Relaxed structures: InAl3P3Sb

One point defect at a time was put into InAl3P3Sb: Al vacancy (next to 1 P and 3 Sb); In vacancy. The perfect cell has 32 atoms. Its lattice was held, and the atoms relaxed.

InAl3P3Sb (R3m), relaxed in r2SCAN (our DFT code):
{"group": "R3m", "cell": {"a": 4.067, "c": 40.011}, "sites": [["Al", "3a", 0, 0, 0.0061], ["Al", "3a", 0, 0, 0.2465], ["Al", "3a", 0, 0, 0.7497], ["In", "3a", 0, 0, 0.4983], ["P", "3a", 0, 0, 0.0654], ["P", "3a", 0, 0, 0.5624], ["P", "3a", 0, 0, 0.8086], ["Sb", "3a", 0, 0, 0.3129]]}

InAl3P3Sb (R3m), relaxed in PBEsol (our DFT code):
{"group": "R3m", "cell": {"a": 4.055, "c": 39.87}, "sites": [["Al", "3a", 0, 0, 0.2504], ["Al", "3a", 0, 0, 0.7536], ["Al", "3a", 0, 0, 0.9938], ["In", "3a", 0, 0, 0.5017], ["P", "3a", 0, 0, 0.1913], ["P", "3a", 0, 0, 0.4376], ["P", "3a", 0, 0, 0.9344], ["Sb", "3a", 0, 0, 0.6872]]}

InAl3P3Sb (R3m), relaxed in r2SCAN+rVV10 (our DFT code):
{"group": "R3m", "cell": {"a": 4.056, "c": 39.904}, "sites": [["Al", "3a", 0, 0, 0.0062], ["Al", "3a", 0, 0, 0.2465], ["Al", "3a", 0, 0, 0.7496], ["In", "3a", 0, 0, 0.4983], ["P", "3a", 0, 0, 0.0655], ["P", "3a", 0, 0, 0.5624], ["P", "3a", 0, 0, 0.8086], ["Sb", "3a", 0, 0, 0.3128]]}

InAl3P3Sb (R3m), relaxed in MS1 (VASP):
{"group": "R3m", "cell": {"a": 4.078, "c": 40.168}, "sites": [["Al", "3a", 0, 0, 0.2503], ["Al", "3a", 0, 0, 0.7535], ["Al", "3a", 0, 0, 0.9937], ["In", "3a", 0, 0, 0.5018], ["P", "3a", 0, 0, 0.1915], ["P", "3a", 0, 0, 0.4376], ["P", "3a", 0, 0, 0.9346], ["Sb", "3a", 0, 0, 0.687]]}

A neutral Al vacancy (next to 1 P and 3 Sb) in InAl3P3Sb (R3m), 32-atom cell, spin-polarized, relaxed in r2SCAN (our DFT code):
{"group": "R3m", "cell": {"a": 8.133, "c": 40.011}, "sites": [["Al", "3a", 0, 0, 0.2459], ["Al", "3a", 0, 0, 0.7494], ["Al", "9b", 0.1668, 0.3336, 0.0823], ["Al", "9b", 0.1676, 0.3352, 0.5806], ["Al", "9b", 0.1685, 0.3371, 0.3388], ["In", "3a", 0, 0, 0.4989], ["In", "9b", 0.1668, 0.3336, 0.8313], ["P", "3a", 0, 0, 0.0674], ["P", "3a", 0, 0, 0.5636], ["P", "3a", 0, 0, 0.8083], ["P", "9b", 0.0003, 0.5001, 0.5621], ["P", "9b", 0.1669, 0.3337, 0.3981], ["P", "9b", 0.1671, 0.3342, 0.1416], ["Sb", "3a", 0, 0, 0.3125], ["Sb", "9b", 0.1852, 0.3704, 0.6478]]}

A neutral Al vacancy (next to 1 P and 3 Sb) in InAl3P3Sb (R3m), 32-atom cell, spin-polarized, relaxed in PBEsol (our DFT code) (doubtful):
{"group": "R3m", "cell": {"a": 8.11, "c": 39.87}, "sites": [["Al", "3a", 0, 0, 0.2506], ["Al", "3a", 0, 0, 0.7541], ["Al", "9b", 0.0021, 0.501, 0.7523], ["Al", "9b", 0.0117, 0.5058, 0.9943], ["Al", "9b", 0.1701, 0.3403, 0.585], ["In", "3a", 0, 0, 0.501], ["In", "9b", 0.0011, 0.5005, 0.5021], ["P", "3a", 0, 0, 0.1913], ["P", "3a", 0, 0, 0.436], ["P", "3a", 0, 0, 0.9369], ["P", "9b", 0.0002, 0.5001, 0.9349], ["P", "9b", 0.001, 0.5005, 0.1918], ["P", "9b", 0.1669, 0.3338, 0.7711], ["Sb", "3a", 0, 0, 0.6872], ["Sb", "9b", 0.0543, 0.5272, 0.6849]]}

A neutral Al vacancy (next to 1 P and 3 Sb) in InAl3P3Sb (R3m), 32-atom cell, spin-polarized, relaxed in r2SCAN+rVV10 (our DFT code):
{"group": "R3m", "cell": {"a": 8.112, "c": 39.904}, "sites": [["Al", "3a", 0, 0, 0.2459], ["Al", "3a", 0, 0, 0.7494], ["Al", "9b", 0.0001, 0.5, 0.7488], ["Al", "9b", 0.1678, 0.3355, 0.5808], ["Al", "9b", 0.169, 0.338, 0.3387], ["In", "3a", 0, 0, 0.499], ["In", "9b", 0.1668, 0.3337, 0.8313], ["P", "3a", 0, 0, 0.0668], ["P", "3a", 0, 0, 0.5638], ["P", "3a", 0, 0, 0.8083], ["P", "9b", 0.0003, 0.5002, 0.5622], ["P", "9b", 0.1669, 0.3338, 0.3981], ["P", "9b", 0.1671, 0.3342, 0.1415], ["Sb", "3a", 0, 0, 0.3125], ["Sb", "9b", 0.1871, 0.3742, 0.648]]}

A neutral Al vacancy (next to 1 P and 3 Sb) in InAl3P3Sb (R3m), 32-atom cell, spin-polarized, relaxed in MS1 (VASP):
{"group": "R3m", "cell": {"a": 8.156, "c": 40.168}, "sites": [["Al", "3a", 0, 0, 0.2507], ["Al", "3a", 0, 0, 0.7542], ["Al", "9b", 0.0025, 0.5013, 0.251], ["Al", "9b", 0.0029, 0.5015, 0.7526], ["Al", "9b", 0.0046, 0.5023, 0.9948], ["In", "3a", 0, 0, 0.5005], ["In", "9b", 0.0002, 0.5001, 0.5023], ["P", "3a", 0, 0, 0.1919], ["P", "3a", 0, 0, 0.4359], ["P", "3a", 0, 0, 0.9315], ["P", "9b", 0.0005, 0.5003, 0.9355], ["P", "9b", 0.0018, 0.5009, 0.1918], ["P", "9b", 0.1668, 0.3336, 0.7714], ["Sb", "3a", 0, 0, 0.6875], ["Sb", "9b", 0.0431, 0.5216, 0.6853]]}

A neutral In vacancy in InAl3P3Sb (R3m), 32-atom cell, spin-polarized, relaxed in r2SCAN (our DFT code):
{"group": "R3m", "cell": {"a": 8.133, "c": 40.011}, "sites": [["Al", "3a", 0, 0, 0.2504], ["Al", "3a", 0, 0, 0.5085], ["Al", "3a", 0, 0, 0.7445], ["Al", "9b", 0.0001, 0.5001, 0.5073], ["Al", "9b", 0.1679, 0.3358, 0.0773], ["Al", "9b", 0.168, 0.3359, 0.5858], ["In", "9b", 0.1711, 0.3423, 0.3288], ["P", "3a", 0, 0, 0.0647], ["P", "3a", 0, 0, 0.3089], ["P", "3a", 0, 0, 0.5673], ["P", "9b", 0.0003, 0.5002, 0.5659], ["P", "9b", 0.167, 0.3339, 0.3942], ["P", "9b", 0.1819, 0.3639, 0.6441], ["Sb", "3a", 0, 0, 0.8118], ["Sb", "9b", 0.1672, 0.3345, 0.1451]]}

A neutral In vacancy in InAl3P3Sb (R3m), 32-atom cell, spin-polarized, relaxed in PBEsol (our DFT code):
{"group": "R3m", "cell": {"a": 8.11, "c": 39.87}, "sites": [["Al", "3a", 0, 0, 0.2564], ["Al", "3a", 0, 0, 0.4905], ["Al", "3a", 0, 0, 0.7491], ["Al", "9b", 0.001, 0.5005, 0.4922], ["Al", "9b", 0.0028, 0.5014, 0.7468], ["Al", "9b", 0.17, 0.34, 0.5907], ["In", "9b", 0.011, 0.5055, 0.0042], ["P", "3a", 0, 0, 0.4316], ["P", "3a", 0, 0, 0.6904], ["P", "3a", 0, 0, 0.9409], ["P", "9b", 0.0384, 0.5192, 0.6883], ["P", "9b", 0.1667, 0.3335, 0.2724], ["P", "9b", 0.1669, 0.3338, 0.7668], ["Sb", "3a", 0, 0, 0.1886], ["Sb", "9b", 0.0024, 0.5012, 0.1889]]}

A neutral In vacancy in InAl3P3Sb (R3m), 32-atom cell, spin-polarized, relaxed in r2SCAN+rVV10 (our DFT code):
{"group": "R3m", "cell": {"a": 8.112, "c": 39.904}, "sites": [["Al", "3a", 0, 0, 0.2505], ["Al", "3a", 0, 0, 0.5087], ["Al", "3a", 0, 0, 0.7444], ["Al", "9b", 0, 0.5, 0.5073], ["Al", "9b", 0.1677, 0.3354, 0.077], ["Al", "9b", 0.1682, 0.3364, 0.586], ["In", "9b", 0.1716, 0.3431, 0.3288], ["P", "3a", 0, 0, 0.0639], ["P", "3a", 0, 0, 0.3091], ["P", "3a", 0, 0, 0.5676], ["P", "9b", 0.0004, 0.5002, 0.566], ["P", "9b", 0.167, 0.334, 0.3941], ["P", "9b", 0.1836, 0.3671, 0.6445], ["Sb", "3a", 0, 0, 0.8116], ["Sb", "9b", 0.1673, 0.3345, 0.1449]]}

A neutral In vacancy in InAl3P3Sb (R3m), 32-atom cell, spin-polarized, relaxed in MS1 (VASP):
{"group": "R3m", "cell": {"a": 8.156, "c": 40.168}, "sites": [["Al", "3a", 0, 0, 0.2553], ["Al", "3a", 0, 0, 0.4916], ["Al", "3a", 0, 0, 0.7497], ["Al", "9b", 0.0021, 0.5011, 0.7478], ["Al", "9b", 0.005, 0.5025, 0.2557], ["Al", "9b", 0.1668, 0.3337, 0.826], ["In", "9b", 0.0088, 0.5044, 0.0047], ["P", "3a", 0, 0, 0.433], ["P", "3a", 0, 0, 0.6912], ["P", "3a", 0, 0, 0.9337], ["P", "9b", 0.0007, 0.5004, 0.9393], ["P", "9b", 0.0296, 0.5148, 0.6896], ["P", "9b", 0.1668, 0.3336, 0.7675], ["Sb", "3a", 0, 0, 0.1881], ["Sb", "9b", 0.0011, 0.5006, 0.188]]}
